Relaxed structures: Al5PAs2Sb2

In Al5PAs2Sb2, every As atom was replaced by N or Bi. Each began in the structure of Al5PAs2Sb2, and the atoms and the lattice relaxed within its symmetry.

Al5PAs2Sb2 (Imm2), relaxed in r2SCAN (our DFT code):
{"group": "Imm2", "cell": {"a": 4.128, "b": 4.129, "c": 29.149}, "sites": [["Al", "2a", 0, 0, 0.1484], ["Al", "2a", 0, 0, 0.3474], ["Al", "2a", 0, 0, 0.553], ["Al", "2a", 0, 0, 0.7592], ["Al", "2a", 0, 0, 0.9421], ["As", "2b", 0, 0.5, 0.3946], ["As", "2b", 0, 0.5, 0.6007], ["P", "2b", 0, 0.5, 0.8034], ["Sb", "2b", 0, 0.5, 0.2037], ["Sb", "2b", 0, 0.5, 0.9976]]}

Al5PAs2Sb2 (Imm2), relaxed in LDA (CP2K):
{"group": "Imm2", "cell": {"a": 4.09, "b": 4.091, "c": 28.809}, "sites": [["Al", "2a", 0, 0, 0.1486], ["Al", "2a", 0, 0, 0.3473], ["Al", "2a", 0, 0, 0.5529], ["Al", "2a", 0, 0, 0.759], ["Al", "2a", 0, 0, 0.9423], ["As", "2b", 0, 0.5, 0.3946], ["As", "2b", 0, 0.5, 0.6007], ["P", "2b", 0, 0.5, 0.8033], ["Sb", "2b", 0, 0.5, 0.2037], ["Sb", "2b", 0, 0.5, 0.9976]]}

Al5PN2Sb2 (Imm2), unstable to distortion according to a learned potential, relaxed in r2SCAN (our DFT code):
{"group": "Imm2", "cell": {"a": 3.583, "b": 3.629, "c": 27.921}, "sites": [["Al", "2b", 0, 0.5, 0.1332], ["Al", "2b", 0, 0.5, 0.3758], ["Al", "2b", 0, 0.5, 0.5727], ["Al", "2b", 0, 0.5, 0.7376], ["Al", "2b", 0, 0.5, 0.9323], ["N", "2a", 0, 0, 0.4036], ["N", "2a", 0, 0, 0.6018], ["P", "2a", 0, 0, 0.1863], ["Sb", "2a", 0, 0, 0.0027], ["Sb", "2a", 0, 0, 0.8042]]}

Al5PN2Sb2 (Imm2), unstable to distortion according to a learned potential, relaxed in PBEsol (Quantum ESPRESSO):
{"group": "Imm2", "cell": {"a": 3.582, "b": 3.6, "c": 28.023}, "sites": [["Al", "2a", 0, 0, 0.1326], ["Al", "2a", 0, 0, 0.3762], ["Al", "2a", 0, 0, 0.5727], ["Al", "2a", 0, 0, 0.7369], ["Al", "2a", 0, 0, 0.9325], ["N", "2b", 0, 0.5, 0.4039], ["N", "2b", 0, 0.5, 0.6017], ["P", "2b", 0, 0.5, 0.186], ["Sb", "2b", 0, 0.5, 0.0029], ["Sb", "2b", 0, 0.5, 0.8046]]}

Al5PN2Sb2 (Imm2), unstable to distortion according to a learned potential, relaxed in LDA (CP2K):
{"group": "Imm2", "cell": {"a": 3.55, "b": 3.584, "c": 27.741}, "sites": [["Al", "2a", 0, 0, 0.1331], ["Al", "2a", 0, 0, 0.3756], ["Al", "2a", 0, 0, 0.5724], ["Al", "2a", 0, 0, 0.7374], ["Al", "2a", 0, 0, 0.9328], ["N", "2b", 0, 0.5, 0.4037], ["N", "2b", 0, 0.5, 0.6016], ["P", "2b", 0, 0.5, 0.1863], ["Sb", "2b", 0, 0.5, 0.0027], ["Sb", "2b", 0, 0.5, 0.8044]]}

Al5PBi2Sb2 (Imm2), relaxed in PBEsol (Quantum ESPRESSO):
{"group": "Imm2", "cell": {"a": 4.309, "b": 4.31, "c": 30.355}, "sites": [["Al", "2b", 0, 0.5, 0.1571], ["Al", "2b", 0, 0.5, 0.3388], ["Al", "2b", 0, 0.5, 0.5489], ["Al", "2b", 0, 0.5, 0.7589], ["Al", "2b", 0, 0.5, 0.9464], ["Bi", "2a", 0, 0, 0.3925], ["Bi", "2a", 0, 0, 0.603], ["P", "2a", 0, 0, 0.7988], ["Sb", "2a", 0, 0, 0.208], ["Sb", "2a", 0, 0, 0.9977]]}

Al5PBi2Sb2 (Imm2), relaxed in LDA (CP2K):
{"group": "Imm2", "cell": {"a": 4.268, "b": 4.269, "c": 30.041}, "sites": [["Al", "2b", 0, 0.5, 0.1566], ["Al", "2b", 0, 0.5, 0.3395], ["Al", "2b", 0, 0.5, 0.549], ["Al", "2b", 0, 0.5, 0.7585], ["Al", "2b", 0, 0.5, 0.9464], ["Bi", "2a", 0, 0, 0.3929], ["Bi", "2a", 0, 0, 0.6028], ["P", "2a", 0, 0, 0.799], ["Sb", "2a", 0, 0, 0.2076], ["Sb", "2a", 0, 0, 0.9977]]}
